Relaxed structures: WAlO4

In WAlO4, one W atom in 4 was replaced by K, La or Er. All runs used one cell of 24 atoms, in which the atoms and the lattice relaxed.

WAlO4 (Cmmm), relaxed in r2SCAN+rVV10+SOC:
{"group": "Cmmm", "cell": {"a": 6.322, "b": 6.619, "c": 2.821}, "sites": [["Al", "2a", 0, 0, 0], ["O", "4h", 0.1991, 0, 0.5], ["O", "4i", 0, 0.2852, 0], ["W", "2c", 0, 0.5, 0.5]]}

K substituting for W in WAlO4 (Cmmm), 1 in 4, relaxed in r2SCAN:
{"group": "Immm", "cell": {"a": 6.416, "b": 6.581, "c": 12.068}, "sites": [["Al", "4i", 0, 0, 0.1299], ["Al", "4i", 0, 0, 0.3744], ["K", "2d", 0, 0.5, 0], ["O", "4e", 0.1933, 0, 0], ["O", "4f", 0.1595, 0, 0.5], ["O", "8l", 0, 0.2828, 0.155], ["O", "8l", 0, 0.3086, 0.3805], ["O", "8m", 0.1975, 0, 0.2516], ["W", "2b", 0, 0.5, 0.5], ["W", "4j", 0, 0.5, 0.2442]]}

K substituting for W in WAlO4 (Cmmm), 1 in 4, relaxed in PBEsol:
{"group": "Immm", "cell": {"a": 6.415, "b": 6.593, "c": 12.055}, "sites": [["Al", "4i", 0, 0, 0.1294], ["Al", "4i", 0, 0, 0.3739], ["K", "2d", 0, 0.5, 0], ["O", "4e", 0.1934, 0, 0], ["O", "4f", 0.1601, 0, 0.5], ["O", "8l", 0, 0.2832, 0.155], ["O", "8l", 0, 0.3083, 0.3807], ["O", "8m", 0.1974, 0, 0.2509], ["W", "2b", 0, 0.5, 0.5], ["W", "4j", 0, 0.5, 0.245]]}

K substituting for W in WAlO4 (Cmmm), 1 in 4, relaxed in r2SCAN+rVV10+SOC:
{"group": "Immm", "cell": {"a": 6.399, "b": 6.556, "c": 12.05}, "sites": [["Al", "4i", 0, 0, 0.1297], ["Al", "4i", 0, 0, 0.3743], ["K", "2d", 0, 0.5, 0], ["O", "4e", 0.1934, 0, 0], ["O", "4f", 0.16, 0, 0.5], ["O", "8l", 0, 0.2824, 0.1546], ["O", "8l", 0, 0.3081, 0.3804], ["O", "8m", 0.1975, 0, 0.2516], ["W", "2b", 0, 0.5, 0.5], ["W", "4j", 0, 0.5, 0.2442]]}

K substituting for W in WAlO4 (Cmmm), 1 in 4, relaxed in HSE06:
{"group": "Immm", "cell": {"a": 6.402, "b": 6.59, "c": 12.045}, "sites": [["Al", "4i", 0, 0, 0.1303], ["Al", "4i", 0, 0, 0.3743], ["K", "2d", 0, 0.5, 0], ["O", "4e", 0.1939, 0, 0], ["O", "4f", 0.1591, 0, 0.5], ["O", "8l", 0, 0.2842, 0.1557], ["O", "8l", 0, 0.3104, 0.3807], ["O", "8m", 0.1975, 0, 0.2515], ["W", "2b", 0, 0.5, 0.5], ["W", "4j", 0, 0.5, 0.2443]]}

La substituting for W in WAlO4 (Cmmm), 1 in 4, relaxed in r2SCAN:
{"group": "C2", "cell": {"a": 13.346, "b": 6.427, "c": 6.805, "beta": 107.11}, "sites": [["Al", "4c", 0.1026, 0.8842, 0.5495], ["Al", "4c", 0.1609, 0.3656, 0.2136], ["La", "2a", 0, 0.7853, 0], ["O", "4c", 0.0031, 0.8846, 0.684], ["O", "4c", 0.0325, 0.399, 0.2468], ["O", "4c", 0.1167, 0.18, 0.5987], ["O", "4c", 0.1207, 0.5852, 0.6153], ["O", "4c", 0.1609, 0.074, 0.186], ["O", "4c", 0.1715, 0.6621, 0.1918], ["O", "4c", 0.2013, 0.3709, 0.9797], ["O", "4c", 0.2378, 0.8753, 0.5465], ["W", "2b", 0, 0.3812, 0.5], ["W", "4c", 0.2339, 0.3806, 0.7414]]}

La substituting for W in WAlO4 (Cmmm), 1 in 4, relaxed in PBEsol:
{"group": "C2", "cell": {"a": 13.295, "b": 6.438, "c": 6.807, "beta": 107.88}, "sites": [["Al", "4c", 0.1031, 0.884, 0.5483], ["Al", "4c", 0.1584, 0.3645, 0.2095], ["La", "2a", 0, 0.7936, 0], ["O", "4c", 0.0052, 0.8851, 0.686], ["O", "4c", 0.0298, 0.3985, 0.2447], ["O", "4c", 0.1164, 0.1792, 0.5966], ["O", "4c", 0.1206, 0.5867, 0.6127], ["O", "4c", 0.1585, 0.0723, 0.1829], ["O", "4c", 0.1696, 0.6616, 0.189], ["O", "4c", 0.2013, 0.3701, 0.9786], ["O", "4c", 0.2392, 0.875, 0.5463], ["W", "2b", 0, 0.383, 0.5], ["W", "4c", 0.2338, 0.3794, 0.7402]]}

La substituting for W in WAlO4 (Cmmm), 1 in 4, relaxed in r2SCAN+rVV10+SOC:
{"group": "C2", "cell": {"a": 13.339, "b": 6.402, "c": 6.775, "beta": 107.48}, "sites": [["Al", "4c", 0.103, 0.1371, 0.0507], ["Al", "4c", 0.1597, 0.617, 0.7122], ["La", "2b", 0, 0.0376, 0.5], ["O", "4c", 0.0035, 0.1382, 0.1844], ["O", "4c", 0.0311, 0.6518, 0.7445], ["O", "4c", 0.1173, 0.433, 0.0988], ["O", "4c", 0.1213, 0.8382, 0.1161], ["O", "4c", 0.1588, 0.3257, 0.6838], ["O", "4c", 0.1709, 0.9132, 0.6914], ["O", "4c", 0.2035, 0.6225, 0.4821], ["O", "4c", 0.2382, 0.1275, 0.046], ["W", "2a", 0, 0.6344, 0], ["W", "4c", 0.235, 0.6329, 0.2421]]}

La substituting for W in WAlO4 (Cmmm), 1 in 4, relaxed in HSE06:
{"group": "C2", "cell": {"a": 13.342, "b": 6.426, "c": 6.79, "beta": 106.61}, "sites": [["Al", "4c", 0.102, 0.1371, 0.0484], ["Al", "4c", 0.1623, 0.6189, 0.7166], ["La", "2b", 0, 0.0294, 0.5], ["O", "4c", 0.0028, 0.1358, 0.1846], ["O", "4c", 0.0338, 0.653, 0.7481], ["O", "4c", 0.1168, 0.4343, 0.099], ["O", "4c", 0.121, 0.8346, 0.1161], ["O", "4c", 0.1633, 0.3271, 0.6885], ["O", "4c", 0.1725, 0.9159, 0.6922], ["O", "4c", 0.2004, 0.6238, 0.4791], ["O", "4c", 0.2369, 0.1278, 0.0458], ["W", "2a", 0, 0.6331, 0], ["W", "4c", 0.2337, 0.6335, 0.2422]]}
